Relaxed structures from a DFT study of Rh on In's site in In2O3 (Ia-3)

They can include metastable forms and reference structures, such as a clean host or a free molecule. Learned potentials proposed many of the starting structures, and made any amorphous part.

A periodic cell (In31O48Rh, charge +4, net moment 4 μB), relaxed in DD-RSH-CAM:
80
Lattice="0 0 -10.1568 0 10.1568 0 10.1568 0 0" pbc="T T T"
In 5.046 5.072 -10.152
In 2.561 7.981 -10.155
In 2.529 2.874 -10.115
In 0.001 5.086 -10.133
In 5.104 10.136 -10.119
In 7.597 2.264 -10.007
O 9.002 8.886 -9.703
O 3.698 1.363 -9.207
O 1.416 6.472 -9.161
O 6.477 3.775 -9.144
O 9.225 1.257 -8.907
O 1.262 9.312 -8.883
O 0.944 3.685 -8.791
O 3.705 4.107 -8.764
O 8.793 6.192 -8.766
O 6.022 6.506 -8.827
O 4.049 8.768 -8.792
O 6.438 0.996 -8.683
In 5.042 2.585 -7.919
In 0.068 7.581 -7.918
In 2.886 0.032 -7.632
In 2.21 5.079 -7.588
In 7.27 5.125 -7.606
In 7.901 0.13 -7.471
In 0.015 2.546 -7.283
In 5.047 7.63 -7.276
O 9.156 8.792 -6.583
O 1.317 0.932 -6.504
O 8.811 4.118 -6.531
O 3.736 6.056 -6.475
O 6.409 9.201 -6.467
O 4.076 1.422 -6.422
O 6.04 3.689 -6.403
O 0.988 6.495 -6.391
O 6.497 6.457 -6.08
O 8.772 1.398 -6.041
O 1.428 3.719 -6.029
O 3.636 8.832 -6.042
In 5.055 0.012 -5.076
In 2.483 2.11 -5.118
In 7.591 2.899 -5.089
In 10.145 5.082 -5.085
In 5.128 5.155 -5.091
In 2.545 7.28 -5.055
In 7.598 7.956 -5.1
In 0.002 10.141 -5.075
O 3.432 3.842 -4.22
O 6.52 1.309 -4.083
O 8.718 6.436 -4.121
O 1.403 8.813 -4.064
O 0.976 1.397 -3.674
O 9.15 3.675 -3.734
O 6.342 4.066 -3.664
O 4.089 6.458 -3.716
O 6.008 8.707 -3.737
O 8.799 9.19 -3.689
O 3.754 1.111 -3.625
O 1.322 6.055 -3.63
In 10.133 7.601 -2.889
In 5.225 2.462 -2.763
In 7.94 5.053 -2.577
In 7.208 10.037 -2.578
In 2.232 0.004 -2.548
In 2.839 5.155 -2.461
In 0.071 2.629 -2.239
In 5.053 7.593 -2.201
O 9.061 0.654 -1.452
O 6.395 5.984 -1.454
O 4.097 3.637 -1.431
O 1.369 4.073 -1.365
O 9.18 6.425 -1.365
O 3.748 9.207 -1.42
O 6.272 1.356 -1.286
O 0.958 8.83 -1.304
O 8.772 3.587 -0.972
O 3.653 6.438 -0.95
O 6.494 8.762 -0.94
O 1.303 1.248 -0.833
In 7.543 7.149 -0.081
Rh 0.08 10.11 -0.059

A periodic cell (In31O48Rh, charge +4, net moment 4 μB), relaxed in HSE06:
80
Lattice="0 0 -10.1568 0 10.1568 0 10.1568 0 0" pbc="T T T"
Rh 0.005 0.006 -10.151
In 5.084 0.007 -10.152
In 0.006 5.085 -10.15
In 5.084 5.084 -10.151
In 7.634 2.185 -10.087
In 2.534 2.896 -10.127
O 8.863 8.875 -9.279
O 3.694 1.385 -9.209
O 6.508 3.739 -9.194
O 1.409 6.543 -9.169
O 9.292 1.32 -8.877
O 1.218 9.476 -8.901
O 0.987 3.719 -8.759
O 3.742 4.138 -8.758
O 8.816 6.075 -8.769
O 3.987 8.787 -8.83
O 6.45 0.968 -8.712
O 6.083 6.518 -8.712
In 5.092 2.568 -7.948
In 10.135 7.585 -7.941
In 7.339 5.02 -7.657
In 2.902 0.084 -7.633
In 2.255 5.137 -7.61
In 7.979 10.14 -7.628
In 0.04 2.527 -7.288
In 5.005 7.702 -7.341
O 1.346 0.969 -6.503
O 8.886 4.076 -6.517
O 3.836 6.108 -6.495
O 6.415 9.121 -6.521
O 4.131 1.435 -6.414
O 6.076 3.686 -6.417
O 1.016 6.503 -6.414
O 9.207 8.747 -6.45
O 8.755 1.336 -6.098
O 3.625 8.864 -6.056
O 1.551 3.776 -5.974
O 6.73 6.326 -5.929
In 0.005 0.006 -5.072
In 5.084 0.006 -5.073
In 2.534 2.098 -5.082
In 7.624 2.857 -5.096
In 0.006 5.087 -5.072
In 5.082 5.082 -5.073
In 7.636 8.07 -5.062
In 2.544 7.312 -5.049
O 3.436 3.841 -4.221
O 8.62 6.396 -4.168
O 6.542 1.305 -4.089
O 1.412 8.833 -4.047
O 0.96 1.423 -3.694
O 9.152 3.668 -3.731
O 6.332 4.062 -3.651
O 4.093 6.48 -3.728
O 6.036 8.733 -3.732
O 3.754 1.048 -3.622
O 1.284 6.093 -3.627
O 8.822 9.203 -3.641
In 10.127 7.642 -2.857
In 5.162 2.47 -2.805
In 2.189 0.029 -2.517
In 7.914 5.035 -2.535
In 2.831 5.148 -2.49
In 7.263 10.085 -2.514
In 0.037 2.588 -2.205
In 5.076 7.6 -2.196
O 4.085 3.652 -1.431
O 1.354 4.096 -1.375
O 6.426 6.031 -1.386
O 9.182 6.449 -1.384
O 3.719 9.201 -1.434
O 6.183 1.383 -1.316
O 0.876 8.848 -1.267
O 8.95 0.686 -1.241
O 8.761 3.624 -0.976
O 3.661 6.431 -0.951
O 1.305 1.294 -0.866
O 6.474 8.784 -0.937
In 2.534 7.985 -0.057
In 7.636 7.273 -0.018

A periodic cell (In31O48Rh, charge +3, net moment 3 μB), relaxed in DD-RSH-CAM:
80
Lattice="0 0 -10.1568 0 10.1568 0 10.1568 0 0" pbc="T T T"
In 2.577 7.947 -10.15
In 2.562 2.916 -10.106
O 8.879 8.94 -9.39
O 3.702 1.366 -9.202
O 6.504 3.74 -9.182
O 1.397 6.513 -9.183
O 9.405 1.268 -8.947
O 1.22 9.389 -8.887
O 6.52 0.977 -8.763
O 0.955 3.7 -8.793
O 8.793 6.13 -8.778
O 6.042 6.52 -8.829
O 4.029 8.775 -8.794
O 3.726 4.125 -8.725
In 10.154 7.581 -7.95
In 5.093 2.577 -7.948
In 2.915 0.054 -7.596
In 2.211 5.094 -7.582
In 7.269 5.106 -7.614
In 7.946 10.154 -7.584
In 5.05 7.61 -7.271
In 0.056 2.565 -7.239
O 1.365 0.957 -6.456
O 8.825 4.113 -6.523
O 3.726 6.065 -6.481
O 9.18 8.757 -6.516
O 6.414 9.178 -6.507
O 4.125 1.434 -6.433
O 6.064 3.677 -6.432
O 0.977 6.505 -6.418
O 8.774 1.363 -6.138
O 6.478 6.428 -6.067
O 1.434 3.728 -6.033
O 3.634 8.826 -6.045
In 5.077 0 -5.081
In 10.155 0 -5.081
In 2.577 2.212 -5.066
In 7.611 2.886 -5.109
In 5.077 5.078 -5.081
In 10.155 5.078 -5.081
In 2.544 7.27 -5.052
In 7.577 7.944 -5.096
O 6.52 1.33 -4.117
O 3.676 3.728 -4.094
O 8.72 6.428 -4.128
O 1.381 8.794 -4.024
O 3.74 0.978 -3.655
O 9.178 3.652 -3.743
O 6.428 4.091 -3.68
O 4.09 6.479 -3.73
O 6.03 8.723 -3.729
O 8.789 9.199 -3.705
O 0.975 1.399 -3.646
O 1.329 6.043 -3.639
In 5.105 2.546 -2.89
In 10.099 7.592 -2.923
In 2.209 0.002 -2.578
In 7.943 5.062 -2.58
In 7.239 10.103 -2.566
In 2.885 5.05 -2.547
In 0.001 2.574 -2.212
In 5.061 7.579 -2.214
O 6.125 1.381 -1.367
O 1.362 4.027 -1.384
O 6.429 6.032 -1.437
O 9.199 6.456 -1.369
O 3.635 9.179 -1.399
O 8.935 0.767 -1.274
O 4.112 3.636 -1.333
O 0.749 8.888 -1.214
O 8.757 3.643 -0.979
O 3.651 6.416 -0.979
O 6.452 8.79 -0.96
O 1.275 1.217 -0.772
In 7.592 7.24 -0.056
Rh -0.001 0 -0.002
In 5.077 0 -0.003
In 7.577 2.21 -0.011
In 5.077 5.078 -0.003
In 10.156 5.078 -0.002
